Relaxed structures: Mg2ZrTi

Films of Mg2ZrTi with (110) faces were cut to different thicknesses. Each has the bulk's composition, and bare surfaces. The in-plane lattice was held at the bulk's, and all atoms relaxed.

Mg2ZrTi (P4mm), relaxed in PBEsol:
{"group": "P4mm", "cell": {"a": 2.965, "c": 9.444}, "sites": [["Mg", "1a", 0, 0, 0.9998], ["Mg", "1b", 0.5, 0.5, 0.2606], ["Ti", "1b", 0.5, 0.5, 0.7501], ["Zr", "1a", 0, 0, 0.5299]]}

Mg2ZrTi (P4mm), relaxed in r2SCAN+D3(BJ):
{"group": "P4mm", "cell": {"a": 2.967, "c": 9.461}, "sites": [["Mg", "1a", 0, 0, 0.0018], ["Mg", "1b", 0.5, 0.5, 0.2584], ["Ti", "1b", 0.5, 0.5, 0.7512], ["Zr", "1a", 0, 0, 0.5292]]}

The (110) surface of Mg2ZrTi (P4mm), 4.2 Å film, relaxed in r2SCAN:
8
Lattice="9.551 0 0 0 4.2261 0 0 0 15.0944" pbc="T T F"
Mg 7.022 0 6.504
Mg 0.038 2.113 6.48
Zr 4.518 2.113 6.521
Ti 2.362 0 6.728
Ti 2.362 2.113 8.366
Mg 0.038 0 8.614
Zr 4.518 0 8.574
Mg 7.022 2.113 8.591

The (110) surface of Mg2ZrTi (P4mm), 4.2 Å film, relaxed in PBEsol:
8
Lattice="9.4441 0 0 0 4.1932 0 0 0 15.0944" pbc="T T F"
Mg 6.915 0 6.482
Mg 0.064 2.097 6.46
Zr 4.451 2.097 6.531
Ti 2.354 0 6.723
Ti 2.354 2.097 8.372
Mg 0.064 0 8.635
Zr 4.451 0 8.563
Mg 6.915 2.097 8.613

The (110) surface of Mg2ZrTi (P4mm), 4.2 Å film, relaxed in r2SCAN+D3(BJ):
8
Lattice="9.4608 0 0 0 4.1951 0 0 0 15.0944" pbc="T T F"
Mg 6.97 0 6.495
Mg 0.027 2.098 6.471
Zr 4.481 2.098 6.516
Ti 2.331 0 6.723
Ti 2.331 2.098 8.371
Mg 0.027 0 8.624
Zr 4.481 0 8.579
Mg 6.97 2.098 8.599

The (110) surface of Mg2ZrTi (P4mm), 6.3 Å film, relaxed in r2SCAN:
12
Lattice="9.551 0 0 0 4.2261 0 0 0 17.1889" pbc="T T F"
Mg 7.061 0 6.379
Mg 0.038 2.113 6.453
Zr 4.492 2.113 6.508
Ti 2.321 0 6.998
Zr 4.663 0 8.594
Mg 9.403 0 8.594
Ti 2.45 2.113 8.594
Mg 7.03 2.113 8.594
Ti 2.321 0 10.191
Mg 0.038 2.113 10.736
Zr 4.492 2.113 10.681
Mg 7.061 0 10.81

The (110) surface of Mg2ZrTi (P4mm), 6.3 Å film, relaxed in PBEsol:
12
Lattice="9.4441 0 0 0 4.1932 0 0 0 17.1889" pbc="T T F"
Mg 6.947 0 6.329
Mg 0.082 2.097 6.381
Zr 4.423 2.097 6.547
Ti 2.323 0 6.998
Zr 4.621 0 8.594
Mg 9.31 0 8.594
Ti 2.365 2.097 8.594
Mg 6.951 2.097 8.594
Ti 2.323 0 10.191
Zr 4.423 2.097 10.642
Mg 0.082 2.097 10.808
Mg 6.947 0 10.86

The (110) surface of Mg2ZrTi (P4mm), 6.3 Å film, relaxed in r2SCAN+D3(BJ):
12
Lattice="9.4608 0 0 0 4.1951 0 0 0 17.1889" pbc="T T F"
Mg 7.005 0 6.369
Mg 0.043 2.098 6.42
Zr 4.438 2.098 6.473
Ti 2.301 0 6.945
Zr 4.612 0 8.594
Mg 9.327 0 8.594
Ti 2.404 2.098 8.594
Mg 6.967 2.098 8.594
Ti 2.301 0 10.244
Zr 4.438 2.098 10.715
Mg 7.005 0 10.82
Mg 0.043 2.098 10.769

The (110) surface of Mg2ZrTi (P4mm), 8.4 Å film, relaxed in r2SCAN:
16
Lattice="9.551 0 0 0 4.2261 0 0 0 19.2833" pbc="T T F"
Mg 7.076 0 6.379
Zr 4.427 2.113 6.449
Mg 0.073 2.113 6.473
Ti 2.315 0 6.839
Zr 4.573 0 8.512
Mg 7.046 2.113 8.52
Mg 9.487 0 8.58
Ti 2.431 2.113 8.633
Ti 2.431 0 10.651
Mg 9.487 2.113 10.703
Mg 7.046 0 10.763
Zr 4.573 2.113 10.772
Ti 2.315 2.113 12.444
Mg 0.073 0 12.81
Zr 4.427 0 12.835
Mg 7.076 2.113 12.904

The (110) surface of Mg2ZrTi (P4mm), 8.4 Å film, relaxed in PBEsol:
16
Lattice="9.4441 0 0 0 4.1932 0 0 0 19.2833" pbc="T T F"
Mg 6.957 0 6.337
Mg 0.119 2.097 6.427
Zr 4.362 2.097 6.497
Ti 2.307 0 6.905
Zr 4.544 0 8.534
Mg 6.964 2.097 8.502
Mg 9.369 0 8.573
Ti 2.39 2.097 8.662
Ti 2.39 0 10.621
Zr 4.544 2.097 10.749
Mg 9.369 2.097 10.711
Mg 6.964 0 10.781
Ti 2.307 2.097 12.379
Zr 4.362 0 12.786
Mg 0.119 0 12.857
Mg 6.957 2.097 12.946

The (110) surface of Mg2ZrTi (P4mm), 8.4 Å film, relaxed in r2SCAN+D3(BJ):
16
Lattice="9.4608 0 0 0 4.1951 0 0 0 19.2833" pbc="T T F"
Mg 7.019 0 6.368
Zr 4.389 2.098 6.437
Mg 0.067 2.098 6.46
Ti 2.286 0 6.836
Zr 4.54 0 8.51
Mg 6.988 2.098 8.518
Mg 9.39 0 8.582
Ti 2.398 2.098 8.635
Ti 2.398 0 10.649
Mg 9.39 2.098 10.702
Mg 6.988 0 10.765
Zr 4.54 2.098 10.773
Ti 2.286 2.098 12.447
Mg 0.067 0 12.823
Zr 4.389 0 12.847
Mg 7.019 2.098 12.915

The (110) surface of Mg2ZrTi (P4mm), 10.5 Å film, relaxed in r2SCAN:
20
Lattice="9.551 0 0 0 4.2261 0 0 0 21.3777" pbc="T T F"
Mg 7.077 0 6.361
Mg 0.055 2.113 6.468
Zr 4.417 2.113 6.464
Ti 2.307 0 6.826
Zr 4.555 0 8.545
Mg 7.044 2.113 8.495
Mg 9.509 0 8.603
Ti 2.408 2.113 8.65
Ti 2.44 0 10.689
Mg 7.104 0 10.689
Zr 4.557 2.113 10.689
Mg 9.51 2.113 10.689
Ti 2.408 2.113 12.728
Zr 4.555 0 12.833
Mg 9.509 0 12.775
Mg 7.044 2.113 12.882
Ti 2.307 0 14.552
Mg 0.055 2.113 14.91
Zr 4.417 2.113 14.913
Mg 7.077 0 15.017

The (110) surface of Mg2ZrTi (P4mm), 10.5 Å film, relaxed in PBEsol:
20
Lattice="9.4441 0 0 0 4.1932 0 0 0 21.3777" pbc="T T F"
Mg 6.953 0 6.332
Mg 0.102 2.097 6.429
Zr 4.346 2.097 6.527
Ti 2.297 0 6.903
Mg 6.961 2.097 8.486
Zr 4.527 0 8.579
Mg 9.393 0 8.599
Ti 2.374 2.097 8.695
Ti 2.405 0 10.689
Mg 7.019 0 10.689
Zr 4.518 2.097 10.689
Mg 9.406 2.097 10.689
Ti 2.374 2.097 12.683
Zr 4.527 0 12.799
Mg 9.393 0 12.778
Mg 6.961 2.097 12.891
Ti 2.297 0 14.475
Mg 0.102 2.097 14.949
Zr 4.346 2.097 14.85
Mg 6.953 0 15.046

The (110) surface of Mg2ZrTi (P4mm), 10.5 Å film, relaxed in r2SCAN+D3(BJ):
20
Lattice="9.4608 0 0 0 4.1951 0 0 0 21.3777" pbc="T T F"
Mg 7.019 0 6.359
Mg 0.048 2.098 6.464
Zr 4.379 2.098 6.457
Ti 2.278 0 6.825
Zr 4.522 0 8.546
Mg 6.987 2.098 8.501
Mg 9.412 0 8.61
Ti 2.375 2.098 8.657
Ti 2.406 0 10.689
Mg 7.041 0 10.689
Zr 4.522 2.098 10.689
Mg 9.414 2.098 10.689
Ti 2.375 2.098 12.721
Zr 4.522 0 12.832
Mg 9.412 0 12.768
Mg 6.987 2.098 12.877
Ti 2.278 0 14.553
Mg 0.048 2.098 14.914
Zr 4.379 2.098 14.92
Mg 7.019 0 15.019
